Relaxed structures: CaH12O6Cl2

In CaH12O6Cl2, one O atom in 12 (3-fold site) was replaced by N or S. All runs used one cell of 42 atoms, in which the atoms and the lattice relaxed.

CaH12O6Cl2 (P321), relaxed in HSE06:
{"group": "P321", "cell": {"a": 7.881, "c": 4.027}, "sites": [["Ca", "1a", 0, 0, 0], ["Cl", "2d", "1/3", "2/3", 0.6042], ["H", "6g", 0.0991, 0.4311, 0.9039], ["H", "6g", 0.1122, 0.7677, 0.4834], ["O", "3e", 0, 0.308, 0], ["O", "3f", 0, 0.787, 0.5]]}

CaH12O6Cl2 (P321), relaxed in r2SCAN+D3(BJ)-ATM:
{"group": "P321", "cell": {"a": 7.808, "c": 3.863}, "sites": [["Ca", "1a", 0, 0, 0], ["Cl", "2d", "1/3", "2/3", 0.5714], ["H", "6g", 0.0996, 0.4366, 0.8985], ["H", "6g", 0.1135, 0.7674, 0.4749], ["O", "3e", 0, 0.3121, 0], ["O", "3f", 0, 0.7868, 0.5]]}

N substituting for O (3-fold site) in CaH12O6Cl2 (P321), 1 in 12, spin-polarized, relaxed in HSE06:
{"group": "C2", "cell": {"a": 13.762, "b": 7.841, "c": 8.062, "beta": 91.26}, "sites": [["Ca", "2a", 0, 0.9964, 0], ["Ca", "2b", 0, 0.9996, 0.5], ["Cl", "4c", 0.1638, 0.4954, 0.2961], ["Cl", "4c", 0.1746, 0.5061, 0.789], ["H", "4c", 0.0492, 0.3836, 0.4538], ["H", "4c", 0.0537, 0.7068, 0.2435], ["H", "4c", 0.0564, 0.3967, 0.9698], ["H", "4c", 0.0577, 0.71, 0.7418], ["H", "4c", 0.1161, 0.2276, 0.2517], ["H", "4c", 0.1185, 0.2296, 0.7438], ["H", "4c", 0.1645, 0.7314, 0.4563], ["H", "4c", 0.1675, 0.7363, 0.9506], ["H", "4c", 0.169, 0.0562, 0.2624], ["H", "4c", 0.1725, 0.0588, 0.7628], ["H", "4c", 0.2136, 0.8836, 0.0558], ["H", "4c", 0.2145, 0.881, 0.5514], ["N", "2a", 0, 0.3181, 0], ["O", "2b", 0, 0.3099, 0.5], ["O", "4c", 0.0013, 0.7841, 0.7499], ["O", "4c", 0.104, 0.1053, 0.2545], ["O", "4c", 0.1079, 0.1072, 0.7499], ["O", "4c", 0.153, 0.8435, 0.5028], ["O", "4c", 0.1534, 0.8449, 0.0028]]}

N substituting for O (3-fold site) in CaH12O6Cl2 (P321), 1 in 12, spin-polarized, relaxed in PBEsol:
{"group": "C2", "cell": {"a": 13.549, "b": 7.706, "c": 7.8, "beta": 91.42}, "sites": [["Ca", "2a", 0, 0.9981, 0], ["Ca", "2b", 0, 0.9995, 0.5], ["Cl", "4c", 0.1631, 0.4952, 0.2872], ["Cl", "4c", 0.1747, 0.5053, 0.7807], ["H", "4c", 0.0502, 0.3903, 0.4497], ["H", "4c", 0.0551, 0.7034, 0.241], ["H", "4c", 0.0567, 0.4045, 0.9619], ["H", "4c", 0.0598, 0.7073, 0.7387], ["H", "4c", 0.1162, 0.2322, 0.2484], ["H", "4c", 0.1198, 0.2337, 0.7426], ["H", "4c", 0.1674, 0.7265, 0.4524], ["H", "4c", 0.17, 0.7307, 0.9467], ["H", "4c", 0.1713, 0.0549, 0.2649], ["H", "4c", 0.1742, 0.0557, 0.7689], ["H", "4c", 0.2175, 0.8817, 0.06], ["H", "4c", 0.2189, 0.8798, 0.5555], ["N", "2a", 0, 0.3231, 0], ["O", "2b", 0, 0.3141, 0.5], ["O", "4c", 0.0015, 0.7837, 0.749], ["O", "4c", 0.104, 0.1055, 0.2542], ["O", "4c", 0.1081, 0.1072, 0.7508], ["O", "4c", 0.1555, 0.8419, 0.5026], ["O", "4c", 0.1556, 0.8429, 0.0021]]}

N substituting for O (3-fold site) in CaH12O6Cl2 (P321), 1 in 12, spin-polarized, relaxed in r2SCAN:
{"group": "C2", "cell": {"a": 13.721, "b": 7.78, "c": 7.818, "beta": 91.28}, "sites": [["Ca", "2a", 0, 0.9983, 0], ["Ca", "2b", 0, 0.9993, 0.5], ["Cl", "4c", 0.1646, 0.4947, 0.2828], ["Cl", "4c", 0.1746, 0.5055, 0.7757], ["H", "4c", 0.0496, 0.3878, 0.4532], ["H", "4c", 0.0544, 0.7064, 0.2396], ["H", "4c", 0.0569, 0.4037, 0.9704], ["H", "4c", 0.0576, 0.708, 0.7394], ["H", "4c", 0.1164, 0.228, 0.2486], ["H", "4c", 0.1181, 0.2304, 0.7421], ["H", "4c", 0.1659, 0.7289, 0.4553], ["H", "4c", 0.1685, 0.0537, 0.2667], ["H", "4c", 0.1689, 0.7346, 0.9483], ["H", "4c", 0.1718, 0.0574, 0.7678], ["H", "4c", 0.215, 0.8819, 0.0584], ["H", "4c", 0.2157, 0.8797, 0.5536], ["N", "2a", 0, 0.3242, 0], ["O", "2b", 0, 0.3131, 0.5], ["O", "4c", 0.0012, 0.7836, 0.7499], ["O", "4c", 0.1035, 0.1047, 0.2544], ["O", "4c", 0.1072, 0.1068, 0.7507], ["O", "4c", 0.1541, 0.8427, 0.5018], ["O", "4c", 0.1545, 0.8439, 0.0028]]}

N substituting for O (3-fold site) in CaH12O6Cl2 (P321), 1 in 12, spin-polarized, relaxed in r2SCAN+D3(BJ)-ATM:
{"group": "C2", "cell": {"a": 13.662, "b": 7.744, "c": 7.741, "beta": 91.26}, "sites": [["Ca", "2a", 0, 0.9986, 0], ["Ca", "2b", 0, 0.9993, 0.5], ["Cl", "4c", 0.1649, 0.4947, 0.2796], ["Cl", "4c", 0.1744, 0.505, 0.7725], ["H", "4c", 0.0499, 0.3898, 0.4529], ["H", "4c", 0.0548, 0.7056, 0.2386], ["H", "4c", 0.057, 0.4059, 0.9696], ["H", "4c", 0.0576, 0.7067, 0.7389], ["H", "4c", 0.1169, 0.2289, 0.2478], ["H", "4c", 0.1184, 0.2313, 0.7418], ["H", "4c", 0.1666, 0.7278, 0.4547], ["H", "4c", 0.1691, 0.0536, 0.2675], ["H", "4c", 0.1697, 0.7334, 0.9474], ["H", "4c", 0.1723, 0.0573, 0.7687], ["H", "4c", 0.216, 0.881, 0.0591], ["H", "4c", 0.2165, 0.8792, 0.5542], ["N", "2a", 0, 0.3261, 0], ["O", "2b", 0, 0.3148, 0.5], ["O", "4c", 0.0011, 0.7829, 0.75], ["O", "4c", 0.1039, 0.105, 0.2544], ["O", "4c", 0.1074, 0.1071, 0.7509], ["O", "4c", 0.1547, 0.8421, 0.5015], ["O", "4c", 0.1552, 0.8431, 0.0027]]}

S substituting for O (3-fold site) in CaH12O6Cl2 (P321), 1 in 12, relaxed in HSE06:
{"group": "C2", "cell": {"a": 13.864, "b": 8.035, "c": 8.158, "beta": 90.75}, "sites": [["Ca", "2a", 0, 0.96, 0], ["Ca", "2b", 0, 0.9968, 0.5], ["Cl", "4c", 0.1665, 0.506, 0.3195], ["Cl", "4c", 0.1882, 0.5178, 0.7835], ["H", "4c", 0.0496, 0.3736, 0.4558], ["H", "4c", 0.0509, 0.6921, 0.2519], ["H", "4c", 0.0603, 0.705, 0.7361], ["H", "4c", 0.0657, 0.4531, 0.9405], ["H", "4c", 0.0933, 0.2111, 0.2278], ["H", "4c", 0.1175, 0.2217, 0.7409], ["H", "4c", 0.1622, 0.7387, 0.4569], ["H", "4c", 0.1633, 0.0642, 0.257], ["H", "4c", 0.1748, 0.7358, 0.9437], ["H", "4c", 0.1758, 0.0606, 0.7586], ["H", "4c", 0.211, 0.8796, 0.0587], ["H", "4c", 0.211, 0.8892, 0.545], ["O", "2b", 0, 0.3014, 0.5], ["O", "4c", 0.0026, 0.7709, 0.7528], ["O", "4c", 0.0947, 0.0924, 0.249], ["O", "4c", 0.11, 0.1028, 0.7549], ["O", "4c", 0.1493, 0.8474, 0.5046], ["O", "4c", 0.1547, 0.8361, 0.0006], ["S", "2a", 0, 0.3455, 0]]}

S substituting for O (3-fold site) in CaH12O6Cl2 (P321), 1 in 12, relaxed in PBEsol:
{"group": "C2", "cell": {"a": 13.646, "b": 7.904, "c": 7.878, "beta": 90.69}, "sites": [["Ca", "2a", 0, 0.96, 0], ["Ca", "2b", 0, 0.9951, 0.5], ["Cl", "4c", 0.1675, 0.5074, 0.313], ["Cl", "4c", 0.1868, 0.514, 0.7763], ["H", "4c", 0.0509, 0.3799, 0.4514], ["H", "4c", 0.0524, 0.6877, 0.2536], ["H", "4c", 0.0627, 0.7048, 0.7279], ["H", "4c", 0.0672, 0.4576, 0.9338], ["H", "4c", 0.0922, 0.2151, 0.22], ["H", "4c", 0.1152, 0.2259, 0.7375], ["H", "4c", 0.1657, 0.7349, 0.4528], ["H", "4c", 0.1668, 0.0664, 0.2576], ["H", "4c", 0.1764, 0.729, 0.9397], ["H", "4c", 0.1771, 0.0614, 0.7619], ["H", "4c", 0.2142, 0.8764, 0.0624], ["H", "4c", 0.2152, 0.8895, 0.5495], ["O", "2b", 0, 0.3054, 0.5], ["O", "4c", 0.0024, 0.7708, 0.7483], ["O", "4c", 0.0956, 0.0933, 0.2479], ["O", "4c", 0.1088, 0.1034, 0.7569], ["O", "4c", 0.1516, 0.8455, 0.5068], ["O", "4c", 0.1562, 0.8332, 0.9995], ["S", "2a", 0, 0.3471, 0]]}

S substituting for O (3-fold site) in CaH12O6Cl2 (P321), 1 in 12, relaxed in r2SCAN:
{"group": "C2", "cell": {"a": 13.99, "b": 7.787, "c": 7.939, "beta": 90.33}, "sites": [["Ca", "2a", 0, 0.968, 0], ["Ca", "2b", 0, 0.9969, 0.5], ["Cl", "4c", 0.1719, 0.5003, 0.3055], ["Cl", "4c", 0.19, 0.5066, 0.7703], ["H", "4c", 0.0502, 0.3845, 0.4562], ["H", "4c", 0.0512, 0.6861, 0.2489], ["H", "4c", 0.0592, 0.7009, 0.7275], ["H", "4c", 0.0668, 0.4732, 0.9449], ["H", "4c", 0.0998, 0.2201, 0.2327], ["H", "4c", 0.1158, 0.2259, 0.7438], ["H", "4c", 0.1631, 0.0601, 0.2607], ["H", "4c", 0.1633, 0.7345, 0.452], ["H", "4c", 0.1703, 0.0561, 0.7666], ["H", "4c", 0.1733, 0.73, 0.9377], ["H", "4c", 0.2083, 0.8726, 0.0618], ["H", "4c", 0.2093, 0.8871, 0.5487], ["O", "2b", 0, 0.3105, 0.5], ["O", "4c", 0.0017, 0.7681, 0.7486], ["O", "4c", 0.0962, 0.0963, 0.2479], ["O", "4c", 0.1058, 0.1031, 0.7586], ["O", "4c", 0.1484, 0.8439, 0.506], ["O", "4c", 0.1527, 0.832, 0.9988], ["S", "2a", 0, 0.3624, 0]]}

S substituting for O (3-fold site) in CaH12O6Cl2 (P321), 1 in 12, relaxed in r2SCAN+D3(BJ)-ATM:
{"group": "C2", "cell": {"a": 13.974, "b": 7.7, "c": 7.865, "beta": 90.28}, "sites": [["Ca", "2a", 0, 0.9692, 0], ["Ca", "2b", 0, 0.9974, 0.5], ["Cl", "4c", 0.1733, 0.4988, 0.3018], ["Cl", "4c", 0.1904, 0.5035, 0.7668], ["H", "4c", 0.0506, 0.3888, 0.4564], ["H", "4c", 0.0515, 0.6834, 0.2484], ["H", "4c", 0.0591, 0.6988, 0.7254], ["H", "4c", 0.0673, 0.479, 0.9467], ["H", "4c", 0.1016, 0.2228, 0.2337], ["H", "4c", 0.1161, 0.228, 0.7445], ["H", "4c", 0.1634, 0.059, 0.2615], ["H", "4c", 0.1638, 0.7329, 0.4507], ["H", "4c", 0.1696, 0.0553, 0.7683], ["H", "4c", 0.1737, 0.7281, 0.9354], ["H", "4c", 0.2083, 0.8705, 0.0626], ["H", "4c", 0.2093, 0.8866, 0.5499], ["O", "2b", 0, 0.3142, 0.5], ["O", "4c", 0.0015, 0.7664, 0.7474], ["O", "4c", 0.0967, 0.0974, 0.2474], ["O", "4c", 0.1053, 0.1039, 0.7592], ["O", "4c", 0.1485, 0.8427, 0.5065], ["O", "4c", 0.1527, 0.8304, 0.9982], ["S", "2a", 0, 0.3669, 0]]}
